Relaxed structures: CdP2

Biaxial strain was applied to CdP2 in the (001) plane. Positive strain is tensile. The atoms and the rest of the lattice relaxed, so that the only stress is the imposed one.

CdP2 (Pna21), -2.4% biaxial strain in the (001) plane, relaxed in HSE06:
{"group": "Pna2_1", "cell": {"a": 9.701, "b": 5.309, "c": 5.328}, "sites": [["Cd", "4a", 0.1526, 0.8981, 0.9983], ["P", "4a", 0.0034, 0.2731, 0.8498], ["P", "4a", 0.1193, 0.5615, 0.6557]]}

CdP2 (Pna21), -2.4% biaxial strain in the (001) plane, relaxed in PBEsol:
{"group": "Pna2_1", "cell": {"a": 9.622, "b": 5.255, "c": 5.288}, "sites": [["Cd", "4a", 0.1531, 0.8963, 0.9983], ["P", "4a", 0.0035, 0.2689, 0.8491], ["P", "4a", 0.121, 0.5623, 0.6564]]}

CdP2 (Pna21), -2.4% biaxial strain in the (001) plane, relaxed in r2SCAN:
{"group": "Pna2_1", "cell": {"a": 9.697, "b": 5.301, "c": 5.329}, "sites": [["Cd", "4a", 0.1529, 0.8963, 0.998], ["P", "4a", 0.0036, 0.2718, 0.8502], ["P", "4a", 0.1198, 0.5605, 0.6556]]}

CdP2 (Pna21), -1.2% biaxial strain in the (001) plane, relaxed in HSE06:
{"group": "Pna2_1", "cell": {"a": 9.82, "b": 5.374, "c": 5.267}, "sites": [["Cd", "4a", 0.1523, 0.8996, 0.999], ["P", "4a", 0.0048, 0.2742, 0.8499], ["P", "4a", 0.1194, 0.5607, 0.6549]]}

CdP2 (Pna21), -1.2% biaxial strain in the (001) plane, relaxed in PBEsol:
{"group": "Pna2_1", "cell": {"a": 9.74, "b": 5.32, "c": 5.221}, "sites": [["Cd", "4a", 0.1527, 0.8979, 0.999], ["P", "4a", 0.005, 0.27, 0.8492], ["P", "4a", 0.1212, 0.5616, 0.6556]]}

CdP2 (Pna21), -1.2% biaxial strain in the (001) plane, relaxed in r2SCAN:
{"group": "Pna2_1", "cell": {"a": 9.816, "b": 5.366, "c": 5.264}, "sites": [["Cd", "4a", 0.1526, 0.8978, 0.9988], ["P", "4a", 0.005, 0.2728, 0.8503], ["P", "4a", 0.1199, 0.5598, 0.6547]]}

CdP2 (Pna21), +1.2% biaxial strain in the (001) plane, relaxed in HSE06:
{"group": "Pna2_1", "cell": {"a": 10.059, "b": 5.504, "c": 5.149}, "sites": [["Cd", "4a", 0.1515, 0.9016, 0], ["P", "4a", 0.0072, 0.2762, 0.8505], ["P", "4a", 0.1195, 0.5587, 0.6533]]}

CdP2 (Pna21), +1.2% biaxial strain in the (001) plane, relaxed in PBEsol:
{"group": "Pna2_1", "cell": {"a": 9.977, "b": 5.449, "c": 5.093}, "sites": [["Cd", "4a", 0.152, 0.9004, 0], ["P", "4a", 0.0076, 0.272, 0.8499], ["P", "4a", 0.1214, 0.5596, 0.6539]]}

CdP2 (Pna21), +1.2% biaxial strain in the (001) plane, relaxed in r2SCAN:
{"group": "Pna2_1", "cell": {"a": 10.055, "b": 5.497, "c": 5.138}, "sites": [["Cd", "4a", 0.1518, 0.8998, 0.9999], ["P", "4a", 0.0077, 0.2747, 0.8511], ["P", "4a", 0.1201, 0.5577, 0.6528]]}

CdP2 (Pna21), +2.4% biaxial strain in the (001) plane, relaxed in HSE06:
{"group": "Pna2_1", "cell": {"a": 10.178, "b": 5.57, "c": 5.092}, "sites": [["Cd", "4a", 0.1511, 0.9022, 0.0004], ["P", "4a", 0.0083, 0.2771, 0.851], ["P", "4a", 0.1195, 0.5575, 0.6524]]}

CdP2 (Pna21), +2.4% biaxial strain in the (001) plane, relaxed in PBEsol:
{"group": "Pna2_1", "cell": {"a": 10.095, "b": 5.514, "c": 5.029}, "sites": [["Cd", "4a", 0.1517, 0.9012, 0.0004], ["P", "4a", 0.0088, 0.2729, 0.8505], ["P", "4a", 0.1215, 0.5584, 0.653]]}

CdP2 (Pna21), +2.4% biaxial strain in the (001) plane, relaxed in r2SCAN:
{"group": "Pna2_1", "cell": {"a": 10.174, "b": 5.562, "c": 5.077}, "sites": [["Cd", "4a", 0.1514, 0.9004, 0.0003], ["P", "4a", 0.0089, 0.2757, 0.8517], ["P", "4a", 0.1201, 0.5565, 0.6518]]}

CdP2 (Pna21), +2.4% biaxial strain in the (001) plane, other dimensions held, relaxed in HSE06:
{"group": "Pna2_1", "cell": {"a": 10.178, "b": 5.57, "c": 5.207}, "sites": [["Cd", "4a", 0.1504, 0.9019, 0.0006], ["P", "4a", 0.0071, 0.2784, 0.8503], ["P", "4a", 0.1189, 0.5583, 0.6529]]}

CdP2 (Pna21), +2.4% biaxial strain in the (001) plane, other dimensions held, relaxed in PBEsol:
{"group": "Pna2_1", "cell": {"a": 10.095, "b": 5.514, "c": 5.157}, "sites": [["Cd", "4a", 0.1508, 0.9008, 0.0005], ["P", "4a", 0.0075, 0.2744, 0.8497], ["P", "4a", 0.1208, 0.5593, 0.6536]]}

CdP2 (Pna21), +2.4% biaxial strain in the (001) plane, other dimensions held, relaxed in r2SCAN:
{"group": "Pna2_1", "cell": {"a": 10.174, "b": 5.562, "c": 5.2}, "sites": [["Cd", "4a", 0.1508, 0.9002, 0.0005], ["P", "4a", 0.0076, 0.277, 0.8508], ["P", "4a", 0.1194, 0.5574, 0.6525]]}
